Relaxed structures: CsCu3SSe

In CsCu3SSe, every Cs atom was replaced by Li, Na, K or Rb. Each began in the structure of CsCu3SSe, and the atoms and the lattice relaxed within its symmetry.

CsCu3SSe (P3m1), relaxed in PBEsol (our DFT code):
{"group": "P3m1", "cell": {"a": 5.253, "c": 6.864}, "sites": [["Cs", "1b", "1/3", "2/3", 0.0147], ["Cu", "3d", 0.3326, 0.1663, 0.4884], ["S", "1a", 0, 0, 0.2649], ["Se", "1c", "2/3", "1/3", 0.7354]]}

CsCu3SSe (P3m1), relaxed in LDA (GPAW):
{"group": "P3m1", "cell": {"a": 5.167, "c": 6.704}, "sites": [["Cs", "1b", "1/3", "2/3", 0.0147], ["Cu", "3d", 0.333, 0.1665, 0.4883], ["S", "1a", 0, 0, 0.2589], ["Se", "1c", "2/3", "1/3", 0.7416]]}

CsCu3SSe (P3m1), relaxed in r2SCAN+SOC (our DFT code):
{"group": "P3m1", "cell": {"a": 5.313, "c": 6.985}, "sites": [["Cs", "1b", "1/3", "2/3", 0.0142], ["Cu", "3d", 0.3329, 0.1664, 0.4885], ["S", "1a", 0, 0, 0.2698], ["Se", "1c", "2/3", "1/3", 0.7308]]}

CsCu3SSe (P3m1), relaxed in MS0 (VASP):
{"group": "P3m1", "cell": {"a": 5.272, "c": 7.098}, "sites": [["Cs", "1b", "1/3", "2/3", 0.0111], ["Cu", "3d", 0.3324, 0.1662, 0.49], ["S", "1a", 0, 0, 0.2707], ["Se", "1c", "2/3", "1/3", 0.7284]]}

CsCu3SSe (P3m1), relaxed in HSE06 (our DFT code):
{"group": "P3m1", "cell": {"a": 5.514, "c": 6.875}, "sites": [["Cs", "1b", "1/3", "2/3", 0.0115], ["Cu", "3d", 0.3305, 0.1653, 0.4898], ["S", "1a", 0, 0, 0.2721], ["Se", "1c", "2/3", "1/3", 0.7274]]}

CsCu3SSe (P3m1), relaxed in HSE03 (VASP):
{"group": "P3m1", "cell": {"a": 5.516, "c": 6.865}, "sites": [["Cs", "1b", "1/3", "2/3", 0.0111], ["Cu", "3d", 0.3302, 0.1651, 0.4899], ["S", "1a", 0, 0, 0.2718], ["Se", "1c", "2/3", "1/3", 0.7279]]}

LiCu3SSe (P3m1), relaxed in PBEsol (our DFT code):
{"group": "P3m1", "cell": {"a": 4.969, "c": 5.519}, "sites": [["Cu", "3d", 0.3342, 0.1671, 0.4932], ["Li", "1b", "1/3", "2/3", 0.9804], ["S", "1a", 0, 0, 0.2004], ["Se", "1c", "2/3", "1/3", 0.8199]]}

LiCu3SSe (P3m1), relaxed in LDA (GPAW):
{"group": "P3m1", "cell": {"a": 4.897, "c": 5.436}, "sites": [["Cu", "3d", 0.3342, 0.1671, 0.491], ["Li", "1b", "1/3", "2/3", 0.992], ["S", "1a", 0, 0, 0.1929], ["Se", "1c", "2/3", "1/3", 0.8222]]}

LiCu3SSe (P3m1), relaxed in r2SCAN+SOC (our DFT code):
{"group": "P3m1", "cell": {"a": 4.972, "c": 5.76}, "sites": [["Cu", "3d", 0.3344, 0.1672, 0.4935], ["Li", "1b", "1/3", "2/3", 0.9798], ["S", "1a", 0, 0, 0.2109], ["Se", "1c", "2/3", "1/3", 0.8092]]}

LiCu3SSe (P3m1), relaxed in MS0 (VASP):
{"group": "P3m1", "cell": {"a": 4.939, "c": 5.83}, "sites": [["Cu", "3d", 0.3348, 0.1674, 0.5008], ["Li", "1b", "1/3", "2/3", 0.9427], ["S", "1a", 0, 0, 0.2202], ["Se", "1c", "2/3", "1/3", 0.815]]}

LiCu3SSe (P3m1), relaxed in HSE06 (our DFT code):
{"group": "P3m1", "cell": {"a": 5.112, "c": 5.727}, "sites": [["Cu", "3d", 0.3342, 0.1671, 0.4978], ["Li", "1b", "1/3", "2/3", 0.9584], ["S", "1a", 0, 0, 0.2189], ["Se", "1c", "2/3", "1/3", 0.8097]]}

NaCu3SSe (P3m1), relaxed in PBEsol (our DFT code):
{"group": "P3m1", "cell": {"a": 5.056, "c": 5.685}, "sites": [["Cu", "3d", 0.3335, 0.1668, 0.4876], ["Na", "1b", "1/3", "2/3", 0.0124], ["S", "1a", 0, 0, 0.2068], ["Se", "1c", "2/3", "1/3", 0.7984]]}

NaCu3SSe (P3m1), relaxed in LDA (GPAW):
{"group": "P3m1", "cell": {"a": 4.976, "c": 5.56}, "sites": [["Cu", "3d", 0.3337, 0.1668, 0.4874], ["Na", "1b", "1/3", "2/3", 0.0132], ["S", "1a", 0, 0, 0.1995], ["Se", "1c", "2/3", "1/3", 0.8055]]}

NaCu3SSe (P3m1), relaxed in r2SCAN+SOC (our DFT code):
{"group": "P3m1", "cell": {"a": 5.049, "c": 5.895}, "sites": [["Cu", "3d", 0.3337, 0.1668, 0.488], ["Na", "1b", "1/3", "2/3", 0.0111], ["S", "1a", 0, 0, 0.2145], ["Se", "1c", "2/3", "1/3", 0.7906]]}

NaCu3SSe (P3m1), relaxed in HSE06 (our DFT code):
{"group": "P3m1", "cell": {"a": 5.205, "c": 5.88}, "sites": [["Cu", "3d", 0.3329, 0.1664, 0.49], ["Na", "1b", "1/3", "2/3", 0.0028], ["S", "1a", 0, 0, 0.221], ["Se", "1c", "2/3", "1/3", 0.7865]]}

NaCu3SSe (P3m1), relaxed in HSE03 (VASP):
{"group": "P3m1", "cell": {"a": 5.214, "c": 5.901}, "sites": [["Cu", "3d", 0.3328, 0.1664, 0.49], ["Na", "1b", "1/3", "2/3", 0.0024], ["S", "1a", 0, 0, 0.2221], ["Se", "1c", "2/3", "1/3", 0.7858]]}

KCu3SSe (P3m1), relaxed in PBEsol (our DFT code):
{"group": "P3m1", "cell": {"a": 5.16, "c": 6.137}, "sites": [["Cu", "3d", 0.333, 0.1665, 0.4878], ["K", "1b", "1/3", "2/3", 0.0149], ["S", "1a", 0, 0, 0.2328], ["Se", "1c", "2/3", "1/3", 0.7693]]}

KCu3SSe (P3m1), relaxed in LDA (GPAW):
{"group": "P3m1", "cell": {"a": 5.076, "c": 5.911}, "sites": [["Cu", "3d", 0.3332, 0.1666, 0.4876], ["K", "1b", "1/3", "2/3", 0.0153], ["S", "1a", 0, 0, 0.2221], ["Se", "1c", "2/3", "1/3", 0.7802]]}

KCu3SSe (P3m1), relaxed in r2SCAN+SOC (our DFT code):
{"group": "P3m1", "cell": {"a": 5.178, "c": 6.289}, "sites": [["Cu", "3d", 0.3333, 0.1666, 0.4879], ["K", "1b", "1/3", "2/3", 0.0147], ["S", "1a", 0, 0, 0.2379], ["Se", "1c", "2/3", "1/3", 0.7642]]}

KCu3SSe (P3m1), relaxed in MS0 (VASP):
{"group": "P3m1", "cell": {"a": 5.181, "c": 6.33}, "sites": [["Cu", "3d", 0.3328, 0.1664, 0.4892], ["K", "1b", "1/3", "2/3", 0.0125], ["S", "1a", 0, 0, 0.2387], ["Se", "1c", "2/3", "1/3", 0.7616]]}

KCu3SSe (P3m1), relaxed in HSE06 (our DFT code):
{"group": "P3m1", "cell": {"a": 5.352, "c": 6.295}, "sites": [["Cu", "3d", 0.3317, 0.1659, 0.4893], ["K", "1b", "1/3", "2/3", 0.0106], ["S", "1a", 0, 0, 0.2442], ["Se", "1c", "2/3", "1/3", 0.7578]]}

KCu3SSe (P3m1), relaxed in HSE03 (VASP):
{"group": "P3m1", "cell": {"a": 5.353, "c": 6.282}, "sites": [["Cu", "3d", 0.3317, 0.1658, 0.4892], ["K", "1b", "1/3", "2/3", 0.0102], ["S", "1a", 0, 0, 0.2436], ["Se", "1c", "2/3", "1/3", 0.7587]]}

RbCu3SSe (P3m1), relaxed in PBEsol (our DFT code):
{"group": "P3m1", "cell": {"a": 5.206, "c": 6.447}, "sites": [["Cu", "3d", 0.3328, 0.1664, 0.4881], ["Rb", "1b", "1/3", "2/3", 0.0149], ["S", "1a", 0, 0, 0.2477], ["Se", "1c", "2/3", "1/3", 0.7535]]}

RbCu3SSe (P3m1), relaxed in LDA (GPAW):
{"group": "P3m1", "cell": {"a": 5.125, "c": 6.23}, "sites": [["Cu", "3d", 0.3331, 0.1665, 0.4879], ["Rb", "1b", "1/3", "2/3", 0.0152], ["S", "1a", 0, 0, 0.2386], ["Se", "1c", "2/3", "1/3", 0.7628]]}

RbCu3SSe (P3m1), relaxed in r2SCAN+SOC (our DFT code):
{"group": "P3m1", "cell": {"a": 5.242, "c": 6.571}, "sites": [["Cu", "3d", 0.3331, 0.1666, 0.4881], ["Rb", "1b", "1/3", "2/3", 0.0146], ["S", "1a", 0, 0, 0.252], ["Se", "1c", "2/3", "1/3", 0.7493]]}

RbCu3SSe (P3m1), relaxed in MS0 (VASP):
{"group": "P3m1", "cell": {"a": 5.234, "c": 6.608}, "sites": [["Cu", "3d", 0.3327, 0.1664, 0.4894], ["Rb", "1b", "1/3", "2/3", 0.0123], ["S", "1a", 0, 0, 0.2521], ["Se", "1c", "2/3", "1/3", 0.7476]]}

RbCu3SSe (P3m1), relaxed in HSE03 (VASP):
{"group": "P3m1", "cell": {"a": 5.426, "c": 6.539}, "sites": [["Cu", "3d", 0.3309, 0.1654, 0.4895], ["Rb", "1b", "1/3", "2/3", 0.0109], ["S", "1a", 0, 0, 0.2566], ["Se", "1c", "2/3", "1/3", 0.7443]]}

RbCu3SSe (P3m1), held on the lattice of CsCu3SSe, relaxed in r2SCAN (our DFT code):
{"group": "P3m1", "cell": {"a": 5.313, "c": 6.986}, "sites": [["Cu", "3d", 0.3329, 0.1664, 0.4881], ["Rb", "1b", "1/3", "2/3", 0.0161], ["S", "1a", 0, 0, 0.2676], ["Se", "1c", "2/3", "1/3", 0.7324]]}

RbCu3SSe (P3m1), held on the lattice of CsCu3SSe, relaxed in PBEsol (our DFT code):
{"group": "P3m1", "cell": {"a": 5.253, "c": 6.864}, "sites": [["Cu", "3d", 0.3326, 0.1663, 0.4881], ["Rb", "1b", "1/3", "2/3", 0.0162], ["S", "1a", 0, 0, 0.2631], ["Se", "1c", "2/3", "1/3", 0.7367]]}

RbCu3SSe (P3m1), held on the lattice of CsCu3SSe, relaxed in LDA (GPAW):
{"group": "P3m1", "cell": {"a": 5.167, "c": 6.706}, "sites": [["Cu", "3d", 0.333, 0.1665, 0.488], ["Rb", "1b", "1/3", "2/3", 0.0163], ["S", "1a", 0, 0, 0.2568], ["Se", "1c", "2/3", "1/3", 0.7433]]}

RbCu3SSe (P3m1), held on the lattice of CsCu3SSe, relaxed in r2SCAN+SOC (our DFT code):
{"group": "P3m1", "cell": {"a": 5.313, "c": 6.985}, "sites": [["Cu", "3d", 0.3329, 0.1665, 0.4881], ["Rb", "1b", "1/3", "2/3", 0.016], ["S", "1a", 0, 0, 0.2676], ["Se", "1c", "2/3", "1/3", 0.7325]]}

RbCu3SSe (P3m1), held on the lattice of CsCu3SSe, relaxed in MS0 (VASP):
{"group": "P3m1", "cell": {"a": 5.272, "c": 7.097}, "sites": [["Cu", "3d", 0.3324, 0.1662, 0.49], ["Rb", "1b", "1/3", "2/3", 0.0112], ["S", "1a", 0, 0, 0.2688], ["Se", "1c", "2/3", "1/3", 0.7303]]}

RbCu3SSe (P3m1), held on the lattice of CsCu3SSe, relaxed in HSE06 (our DFT code):
{"group": "P3m1", "cell": {"a": 5.518, "c": 6.866}, "sites": [["Cu", "3d", 0.3307, 0.1653, 0.4895], ["Rb", "1b", "1/3", "2/3", 0.0123], ["S", "1a", 0, 0, 0.2706], ["Se", "1c", "2/3", "1/3", 0.7289]]}

RbCu3SSe (P3m1), held on the lattice of CsCu3SSe, relaxed in HSE03 (VASP):
{"group": "P3m1", "cell": {"a": 5.521, "c": 6.859}, "sites": [["Cu", "3d", 0.3303, 0.1652, 0.4896], ["Rb", "1b", "1/3", "2/3", 0.0117], ["S", "1a", 0, 0, 0.2704], ["Se", "1c", "2/3", "1/3", 0.7293]]}
